Relaxed structures: MoTeS4

Biaxial strain was applied to MoTeS4 in the (100) plane. Positive strain is tensile. Indices refer to the conventional cell of the ordered crystal (P2/m). The atoms and the rest of the lattice relaxed, so that the only stress is the imposed one.

MoTeS4 (P2/m), spin-polarized, relaxed in rVV10 (doubtful: it relaxed to a cell whose proportions differ from the given one's by over 8%):
{"group": "P2/m", "cell": {"a": 6.181, "b": 3.521, "c": 6.723, "beta": 111.76}, "sites": [["Mo", "1a", 0, 0, 0], ["S", "2m", 0.2515, 0, 0.7904], ["S", "2n", 0.2417, 0.5, 0.242], ["Te", "1f", 0, 0.5, 0.5]]}

MoTeS4 (P2/m), +1% biaxial strain in the (100) plane, spin-polarized, relaxed in r2SCAN+rVV10:
{"group": "P2/m", "cell": {"a": 6.123, "b": 3.693, "c": 6.484, "beta": 110.14}, "sites": [["Mo", "1a", 0, 0, 0], ["S", "2m", 0.2462, 0, 0.7687], ["S", "2n", 0.2308, 0.5, 0.2314], ["Te", "1f", 0, 0.5, 0.5]]}

MoTeS4 (P2/m), +1% biaxial strain in the (100) plane, spin-polarized, relaxed in rVV10 (doubtful: it relaxed to a cell whose proportions differ from the given one's by over 8%):
{"group": "P2/m", "cell": {"a": 6.161, "b": 3.557, "c": 6.788, "beta": 112.2}, "sites": [["Mo", "1a", 0, 0, 0], ["S", "2m", 0.2496, 0, 0.7908], ["S", "2n", 0.2412, 0.5, 0.2406], ["Te", "1f", 0, 0.5, 0.5]]}

MoTeS4 (P2/m), +2% biaxial strain in the (100) plane, spin-polarized, relaxed in r2SCAN+rVV10:
{"group": "P2/m", "cell": {"a": 6.094, "b": 3.729, "c": 6.548, "beta": 110.53}, "sites": [["Mo", "1a", 0, 0, 0], ["S", "2m", 0.2451, 0, 0.769], ["S", "2n", 0.23, 0.5, 0.2307], ["Te", "1f", 0, 0.5, 0.5]]}

MoTeS4 (P2/m), +2% biaxial strain in the (100) plane, spin-polarized, relaxed in rVV10 (doubtful: it relaxed to a cell whose proportions differ from the given one's by over 8%):
{"group": "P2/m", "cell": {"a": 6.139, "b": 3.592, "c": 6.855, "beta": 112.69}, "sites": [["Mo", "1a", 0, 0, 0], ["S", "2m", 0.2479, 0, 0.7916], ["S", "2n", 0.2406, 0.5, 0.2391], ["Te", "1f", 0, 0.5, 0.5]]}

MoTeS4 (P2/m), +3% biaxial strain in the (100) plane, spin-polarized, relaxed in r2SCAN+rVV10:
{"group": "P2/m", "cell": {"a": 6.062, "b": 3.766, "c": 6.612, "beta": 110.9}, "sites": [["Mo", "1a", 0, 0, 0], ["S", "2m", 0.2441, 0, 0.7693], ["S", "2n", 0.2292, 0.5, 0.2298], ["Te", "1f", 0, 0.5, 0.5]]}

MoTeS4 (P2/m), +3% biaxial strain in the (100) plane, spin-polarized, relaxed in rVV10 (doubtful: it relaxed to a cell whose proportions differ from the given one's by over 8%):
{"group": "P2/m", "cell": {"a": 6.117, "b": 3.627, "c": 6.923, "beta": 113.2}, "sites": [["Mo", "1a", 0, 0, 0], ["S", "2m", 0.2459, 0, 0.7924], ["S", "2n", 0.2406, 0.5, 0.2376], ["Te", "1f", 0, 0.5, 0.5]]}

MoTeS4 (P2/m), +3% biaxial strain in the (100) plane, other dimensions held, spin-polarized, relaxed in r2SCAN+rVV10:
{"group": "P2/m", "cell": {"a": 6.173, "b": 3.766, "c": 6.613, "beta": 110.31}, "sites": [["Mo", "1a", 0, 0, 0], ["S", "2m", 0.2397, 0, 0.767], ["S", "2n", 0.2245, 0.5, 0.2277], ["Te", "1f", 0, 0.5, 0.5]]}

MoTeS4 (P2/m), +3% biaxial strain in the (100) plane, other dimensions held, spin-polarized, relaxed in rVV10 (doubtful: it relaxed to a cell whose proportions differ from the given one's by over 8%):
{"group": "P2/m", "cell": {"a": 6.208, "b": 3.627, "c": 6.923, "beta": 112.29}, "sites": [["Mo", "1a", 0, 0, 0], ["S", "2m", 0.242, 0, 0.789], ["S", "2n", 0.2357, 0.5, 0.2344], ["Te", "1f", 0, 0.5, 0.5]]}
